Computed properties of SrCaZn4Bi4 (P2/m)

This crystal was built from SrCaCd4Sb4 (P2/m; itself made from CaCd2As2 by substitution) by replacing Sb by Bi, then replacing Cd by Zn.

PBEsol: plane-wave DFT (VASP), gave the structure
SevenNet-l3i5: machine-learned potential, relaxed for itself

Computing times, on virtual CPUs of a shared server
Method | k-points | One run
PBEsol (VASP) | 4×6×4 | 4.1 min on 2 CPUs
SevenNet-l3i5 | n/a | under 1 s on 1 CPU
One run is the wall time to compute the 10-atom cell from scratch, at fixed geometry with those k-points, plus any analysis of its bands, orbitals and charges, which differs between methods.

The density of states is a broadened average over interpolated bands, and can be 20% or more from the value at the Fermi level itself. In a related crystal, the density of states at E_F still moved on a denser k-mesh.

data_SrCaZn4Bi4
_symmetry_space_group_name_H-M 'P2/m'
_symmetry_Int_Tables_number 10
_cell_length_a 7.607
_cell_length_b 4.585
_cell_length_c 7.902
_cell_angle_alpha 90
_cell_angle_beta 91.25
_cell_angle_gamma 90
loop_
_atom_site_label
_atom_site_fract_x
_atom_site_fract_y
_atom_site_fract_z
Ca1 0 0.5 0.5
Sr1 0 0 0
Zn1 0.619 0 0.3209
Zn2 0.3588 0.5 0.1784
Bi1 0.2516 0 0.3497
Bi2 0.7331 0.5 0.1636

Property | Method and value
Formation energy (eV/atom) | PBEsol gives −0.283, SevenNet-l3i5 gives −0.294
Volume per atom (Å³) | PBEsol gives 27.55, SevenNet-l3i5 gives 29.43
Bulk modulus (GPa) | SevenNet-l3i5 gives 32
Density of states at E_F (states/eV per atom) | PBEsol gives 0.06

It has no band gap in PBEsol.

At 0 K, SevenNet-l3i5 finds a vibration that is very soft or unstable.